ScMn2AlAs (I4mm)

ScMn2AlAs was built from GdMn2AlAs (I4mm; itself made from GdMn2Ge2 by substitution) by replacing Gd by Sc.

We optimised the atoms and lattice with plane-wave PBEsol in VASP, keeping the symmetry. We then ran r2SCAN (VASP) on the result. For comparison we relaxed it with the machine-learned potential SevenNet-0.

Computing times, on virtual CPUs of a shared server
Method | k-points | One run
PBEsol (VASP) | 10×10×10 | 74 s on 6 CPUs
r2SCAN (VASP) | 10×10×10 | 2 min on 8 CPUs
SevenNet-0 | n/a | under 1 s on 1 CPU
One run is the wall time to compute the 5-atom cell from scratch, at fixed geometry with those k-points, plus any analysis of its bands, orbitals and charges, which differs between methods.

The density of states is a broadened average over interpolated bands, and can be 20% or more from the value at the Fermi level itself. The formation energy's elemental references include antiferromagnetic fcc Mn. Bulk ScMn2AlAs was computed with parallel spins. At its relaxed geometry under PBEsol, the lower of two antiparallel starts ends within 15 meV per magnetic atom, so the true order is left open.

The crystal is tetragonal (I4mm). Its primitive cell in extended XYZ format, in Å:
5
Lattice="0 -3.7624 0 -3.7624 0 0 1.8812 -1.8812 -5.3901" pbc="T T T"
Al -1.881 -1.881 -1.226
Mn -1.881 -3.762 -2.71
Mn 0 -1.881 -2.71
As 0 -3.762 -4.178
Sc -1.881 -1.881 -5.348

Formation energy (eV/atom): PBEsol gives −0.392, SevenNet-0 gives −0.449
Spin moment per atom (μB): PBEsol gives 0.80, r2SCAN gives 0.96
Volume per atom (Å³): PBEsol gives 15.26, SevenNet-0 gives 15.77
Bulk modulus (GPa): SevenNet-0 gives 83
Density of states at E_F (states/eV per atom): PBEsol gives 0.65, r2SCAN gives 0.54

It has no band gap in PBEsol, and the states at the Fermi level are mainly Mn d.

At 0 K, SevenNet-0 finds no imaginary vibration in a supercell of 40 atoms.